Crystal record: Ge2SbAuTe5 (P3m1)

The starting structure is that of Ge2Sb2Te5 (P-3m1), with 1/2 of the Sb replaced by Au in one ordered arrangement.

How was it computed?
Structure relaxed by PBE in the program GPAW. Relaxed separately: the machine-learned potential PET-OMAD-S.

Computing times, on virtual CPUs of a shared server
Method | k-points | One run
PBE (GPAW) | 8×8×2 | 1.8 min on 2 CPUs
PET-OMAD-S | n/a | under 1 s on 1 CPU
One run is the wall time to compute the 9-atom cell from scratch, at fixed geometry with those k-points, plus any analysis of its bands, orbitals and charges, which differs between methods.

The density of states is a broadened average over interpolated bands, and can be 20% or more from the value at the Fermi level itself.

What does the calculation predict?
Property | PBE | PET-OMAD-S
Formation energy (eV/atom) | −0.045 | −0.077
Volume per atom (Å³) | 27.93 | 26.49
Density of states at E_F (states/eV per atom) | 0.66 | n/a
Highest phonon at Γ (cm⁻¹) | 157 | 168

It has no band gap in PBE.

What is known of its stability?
At 0 K, PBE finds it unstable, with imaginary vibration at the zone centre (down to 40i cm⁻¹).

Where are the atoms?
data_Ge2SbAuTe5
_symmetry_space_group_name_H-M 'P3m1'
_symmetry_Int_Tables_number 156
_cell_length_a 4.248
_cell_length_b 4.248
_cell_length_c 16.09
_cell_angle_alpha 90
_cell_angle_beta 90
_cell_angle_gamma 120
loop_
_atom_site_label
_atom_site_fract_x
_atom_site_fract_y
_atom_site_fract_z
Ge1 0.3333 0.6667 0.8845
Ge2 0.6667 0.3333 0.0995
Sb1 0 0 0.3334
Te1 0 0 0.9907
Te2 0.6667 0.3333 0.7812
Te3 0.3333 0.6667 0.2022
Te4 0.3333 0.6667 0.5898
Te5 0.6667 0.3333 0.4429
Au1 0 0 0.6758